Trigonal HfSi6C7 from first principles

This crystal was built from SnSi6C7 (R3m; itself made from SiC by substitution) by replacing Sn by Hf.

The geometry is from PBE (420 eV cutoff) under symmetry constraints. Single-point runs followed with the hybrid HSE06. Values from the machine-learned potential SevenNet-0+D3(BJ) follow a separate relaxation.

Computing times, on virtual CPUs of a shared Intel Xeon (Granite Rapids) server
Method | k-points | One run
PBE | 9×9×9 | 2.3 min on 1 CPU
r2SCAN | 9×9×9 | 87 s on 1 CPU
HSE06 | 5×5×5 | 4.3 min on 2 CPUs
SevenNet-0+D3(BJ) | n/a | under 1 s on 1 CPU
One run is the wall time to compute the 14-atom cell from scratch, at fixed geometry with those k-points, plus any analysis of its bands, orbitals and charges, which differs between methods.

A machine-learned potential finds that this structure, once disturbed, distorts and gains at least 50 meV per atom. The HSE06 k-mesh misses a band edge, which was reached by a step of 0.33 eV along the PBE bands. The formation energy's elemental references include diamond-cubic C. In PBE, the conduction edge lies off the points of symmetry and was only roughly located, which at times puts the electron mass 10% or more off.

The crystal is trigonal (R3m). Its primitive cell in extended XYZ format, in Å:
14
Lattice="-3.1495 0 0 1.5747 -2.7275 0 1.5747 0.9092 18.3269" pbc="T T T"
C 0 0 8.419
C 0 0 13.455
C -1.575 -0.909 3.368
C 1.575 -0.909 10.93
C 0 -1.818 0.85
C 0 -1.818 5.899
C 0 -1.818 16.68
Si 0 0 10.327
Si -1.575 -0.909 5.28
Si 1.575 -0.909 12.853
Si 0 -1.818 2.757
Si 0 -1.818 7.806
Si 0 0 0.232
Hf 0 0 15.687

At 0 K, SevenNet-0+D3(BJ) finds no imaginary vibration in a supercell of 56 atoms.

Property | Method and value
Band gap (eV) | PBE gives 1.00, HSE06 gives 1.67
Formation energy (eV/atom) | PBE gives −0.176, SevenNet-0+D3(BJ) gives −0.269
Volume per atom (Å³) | PBE gives 11.25, SevenNet-0+D3(BJ) gives 10.96
Bulk modulus (GPa) | SevenNet-0+D3(BJ) gives 221
Harmonic-mean electron mass (m_e) | PBE gives 1.054

In PBE the gap is indirect; the valence edge is mainly C p; the conduction edge is mainly Hf d.